Monoclinic WTi2Se6 from first principles

WTi2Se6 was built from MoSn2Se6 (C2/m; itself made from SnSe2 by substitution) by replacing Sn by Ti, then replacing Mo by W.

We optimised the atoms and lattice with plane-wave r2SCAN+rVV10 in our DFT code, keeping the symmetry. We then ran LDA (VASP) on the result. For comparison we relaxed it with rVV10 (our DFT code).

Computing times, on virtual CPUs of a shared Intel Xeon (Granite Rapids) server
Method | k-points | One run
r2SCAN+rVV10 (our DFT code) | 9×5×9 | 2.8 min on 4 CPUs
r2SCAN+rVV10 (VASP) | 9×5×9 | not given
rVV10 (our DFT code) | 9×5×9 | 5.2 min on 1 CPU
LDA (VASP) | 9×5×9 | not given
SCAN (VASP) | 9×5×9 | not given
One run is the wall time to compute the 9-atom cell from scratch, at fixed geometry with those k-points, plus any analysis of its bands, orbitals and charges, which differs between methods.

A machine-learned potential finds that this structure, once disturbed, distorts and gains at least 13 meV per atom. The density of states is a broadened average over interpolated bands, and can be 20% or more from the value at the Fermi level itself.

{"space_group": "C2/m (No. 12)", "abc_angstrom": [17.986, 3.456, 6.179], "angles": [90, 90.08, 90], "sites": [["Se", "4i", 0.4455, 0, 0.2597], ["Se", "4i", 0.222, 0, 0.7506], ["Se", "4i", 0.1105, 0, 0.2565], ["W", "2a", 0, 0, 0], ["Ti", "4i", 0.3361, 0, 0.0015]]}

Property | r2SCAN+rVV10 | rVV10 | LDA
Formation energy (eV/atom) | −0.968 | −0.784 | n/a
Volume per atom (Å³) | 21.34 | 21.97 | n/a
Density of states at E_F (states/eV per atom) | 0.50 | 0.58 | 0.57

It has no band gap in r2SCAN+rVV10, and the states at the Fermi level are mainly W d, Ti d and Se p. The tight-binding model GFN1-xTB disagrees on the density of states at E_F, giving 0.96 states/eV per atom.